Computed properties of Cu2InGaSeS3 (Cm)

This crystal was derived from Cu2InGaS4 (I-42m) by replacing 25% of the S by Se in an ordered pattern.

r2SCAN: meta-GGA DFT, gave the structure
HSE06: hybrid DFT, relaxed for itself
PBEsol: plane-wave DFT, relaxed for itself

Computing times, on virtual CPUs of a shared Intel Xeon server
Method | k-points | One run
r2SCAN | 7×7×7 | 3 min on 2 CPUs
PBEsol | 7×7×7 | 3.6 min on 1 CPU
HSE06 | 3×3×3 | 2.4 min on 1 CPU
One run is the wall time to compute the 8-atom cell from scratch, at fixed geometry with those k-points, plus any analysis of its bands, orbitals and charges, which differs between methods. Semilocal runs correct the energies, forces and stresses of HSE06 for a coarse k-mesh, and a single run's time leaves them out.

The formation energy's elemental references include the S8 molecule. The HSE06 k-mesh is coarse, which can put its gap about 0.05 eV off.

data_Cu2InGaSeS3
_symmetry_space_group_name_H-M 'Cm'
_symmetry_Int_Tables_number 8
_cell_length_a 7.789
_cell_length_b 7.748
_cell_length_c 6.697
_cell_angle_alpha 90
_cell_angle_beta 125.33
_cell_angle_gamma 90
loop_
_atom_site_label
_atom_site_fract_x
_atom_site_fract_y
_atom_site_fract_z
Se1 0.8695 0 0.2705
S1 0.3656 0.2348 0.7315
S2 0.3933 0 0.2581
Cu1 0.0072 0.2651 0.5113
Ga1 0.4907 0 0.9922
In1 0.0009 0 0.9936

Band gap (eV): r2SCAN gives 0.48, HSE06 gives 1.28, PBEsol gives 0.13
Formation energy (eV/atom): r2SCAN gives −0.656, HSE06 gives −0.664, PBEsol gives −0.530
Volume per atom (Å³): r2SCAN gives 20.61, HSE06 gives 20.94, PBEsol gives 20.22
Bulk modulus (GPa): PBEsol gives 78
Harmonic-mean electron mass (m_e): r2SCAN gives 0.106, HSE06 gives 0.153
Harmonic-mean hole mass (m_e): r2SCAN gives 0.30, HSE06 gives 0.39

In r2SCAN the gap is direct; the valence edge is mainly Cu d, S p and Se p.

At 0 K, r2SCAN finds no imaginary vibration at the zone centre. Its r2SCAN energy of mixing from Cu2InGaS4 and Cu2InGaSe4 in the I-42m structure is +4 meV/atom.